Computed properties of NaLiFe2Sb2 (P4mm)

NaLiFe2Sb2 was derived from NaLiFe2As2 (P4mm; itself made from NaFeAs by substitution) by replacing As by Sb.

The geometry is from PBEsol (VASP, 520 eV cutoff) under symmetry constraints. Values from the machine-learned potential MACE-MPA-0 follow a separate relaxation.

Computing times, on virtual CPUs of a shared server
Method | k-points | One run
PBEsol (VASP) | 9×9×5 | 3.5 min on 1 CPU
MACE-MPA-0 | n/a | under 1 s on 1 CPU
One run is the wall time to compute the 6-atom cell from scratch, at fixed geometry with those k-points, plus any analysis of its bands, orbitals and charges, which differs between methods.

The cell's proportions changed by 27% as it relaxed. The density of states is a broadened average over interpolated bands, and can be 20% or more from the value at the Fermi level itself. Bulk NaLiFe2Sb2 was computed with parallel spins. At its relaxed geometry under PBEsol, the lower of two antiparallel starts ends within 15 meV per magnetic atom, so the true order is left open.

data_NaLiFe2Sb2
_symmetry_space_group_name_H-M 'P4mm'
_symmetry_Int_Tables_number 99
_cell_length_a 3.764
_cell_length_b 3.764
_cell_length_c 8.422
_cell_angle_alpha 90
_cell_angle_beta 90
_cell_angle_gamma 90
loop_
_atom_site_label
_atom_site_fract_x
_atom_site_fract_y
_atom_site_fract_z
Li1 0.5 0.5 0.2815
Na1 0 0 0.6126
Fe1 0 0.5 0.0258
Sb1 0.5 0.5 0.813
Sb2 0 0 0.2414

At 0 K, MACE-MPA-0 finds it unstable, with imaginary vibration in a supercell of 24 atoms (down to 51i cm⁻¹).

Property | PBEsol | MACE-MPA-0
Formation energy (eV/atom) | −0.127 | −0.117
Spin moment per atom (μB) | 0.77 | n/a
Volume per atom (Å³) | 19.89 | 20.49
Bulk modulus (GPa) | n/a | 38
Density of states at E_F (states/eV per atom) | 0.49 | n/a

It has no band gap in PBEsol, and the states at the Fermi level are mainly Fe d.